Relaxed structures: Na4Au3

Biaxial strain was applied to Na4Au3 in the (001) plane. Positive strain is tensile. The atoms and the rest of the lattice relaxed, so that the only stress is the imposed one.

Na4Au3 (Cmmm), -0.5% biaxial strain in the (001) plane, relaxed in PBEsol (Quantum ESPRESSO):
{"group": "Cmmm", "cell": {"a": 4.933, "b": 19.914, "c": 2.841}, "sites": [["Au", "2a", 0, 0, 0], ["Au", "4i", 0, 0.2916, 0], ["Na", "4j", 0, 0.1581, 0.5], ["Na", "4j", 0, 0.4276, 0.5]]}

Na4Au3 (Cmmm), +0.5% biaxial strain in the (001) plane, relaxed in PBEsol (Quantum ESPRESSO):
{"group": "Cmmm", "cell": {"a": 4.982, "b": 20.114, "c": 2.833}, "sites": [["Au", "2a", 0, 0, 0], ["Au", "4i", 0, 0.2918, 0], ["Na", "4j", 0, 0.1591, 0.5], ["Na", "4j", 0, 0.4275, 0.5]]}

Na4Au3 (Cmmm), +1% biaxial strain in the (001) plane, relaxed in PBEsol (Quantum ESPRESSO):
{"group": "Cmmm", "cell": {"a": 5.007, "b": 20.214, "c": 2.83}, "sites": [["Au", "2a", 0, 0, 0], ["Au", "4i", 0, 0.292, 0], ["Na", "4j", 0, 0.1596, 0.5], ["Na", "4j", 0, 0.4275, 0.5]]}

Na4Au3 (Cmmm), +1% biaxial strain in the (001) plane, other dimensions held, relaxed in PBEsol (Quantum ESPRESSO):
{"group": "Cmmm", "cell": {"a": 5.007, "b": 20.214, "c": 2.836}, "sites": [["Au", "2a", 0, 0, 0], ["Au", "4i", 0, 0.292, 0], ["Na", "4j", 0, 0.1597, 0.5], ["Na", "4j", 0, 0.4275, 0.5]]}
